Relaxed structures: Zr2Co2PSb

One point defect at a time was put into Zr2Co2PSb: Co vacancy (next to 1 P, 3 Sb and 4 Zr); Sb vacancy; Zr-on-Sb antisite. The perfect cell has 24 atoms. Its lattice was held, and the atoms relaxed.

A neutral Co vacancy (next to 1 P, 3 Sb and 4 Zr) in Zr2Co2PSb (R3m), 24-atom cell, relaxed in PBE (VASP):
{"group": "R3m", "cell": {"a": 8.34, "c": 20.557}, "sites": [["Co", "3a", 0, 0, 0.3767], ["Co", "9b", 0.002, 0.501, 0.8681], ["Co", "9b", 0.1677, 0.3354, 0.7128], ["P", "3a", 0, 0, 0.7455], ["P", "9b", 0.0038, 0.5019, 0.7531], ["Sb", "3a", 0, 0, 0.2466], ["Sb", "9b", 0.0047, 0.5023, 0.251], ["Zr", "3a", 0, 0, 0.0035], ["Zr", "3a", 0, 0, 0.4933], ["Zr", "9b", 0.0048, 0.5024, 0.0067], ["Zr", "9b", 0.0231, 0.5115, 0.4966]]}

A neutral Sb vacancy in Zr2Co2PSb (R3m), 24-atom cell, relaxed in PBE (VASP):
{"group": "R3m", "cell": {"a": 8.34, "c": 20.557}, "sites": [["Co", "3a", 0, 0, 0.3809], ["Co", "3a", 0, 0, 0.8689], ["Co", "9b", 0.0031, 0.5015, 0.378], ["Co", "9b", 0.1699, 0.3397, 0.2014], ["P", "3a", 0, 0, 0.7515], ["P", "9b", 0.0018, 0.5009, 0.7515], ["Sb", "9b", 0.1687, 0.3373, 0.5839], ["Zr", "3a", 0, 0, 0.0075], ["Zr", "3a", 0, 0, 0.4952], ["Zr", "9b", 0.0051, 0.5026, 0.0049], ["Zr", "9b", 0.169, 0.3379, 0.8289]]}

A neutral Zr-on-Sb antisite in Zr2Co2PSb (R3m), 24-atom cell, spin-polarized, relaxed in PBE (VASP):
{"group": "R3m", "cell": {"a": 8.34, "c": 20.557}, "sites": [["Co", "3a", 0, 0, 0.3744], ["Co", "3a", 0, 0, 0.8705], ["Co", "9b", 0.0078, 0.5039, 0.8704], ["Co", "9b", 0.1677, 0.3353, 0.7107], ["P", "3a", 0, 0, 0.751], ["P", "9b", 0.004, 0.502, 0.7524], ["Sb", "9b", 0.0011, 0.5006, 0.2501], ["Zr", "3a", 0, 0, 0.0057], ["Zr", "3a", 0, 0, 0.2485], ["Zr", "3a", 0, 0, 0.4937], ["Zr", "9b", 0.0075, 0.5037, 0.4935], ["Zr", "9b", 0.1674, 0.3347, 0.3417]]}
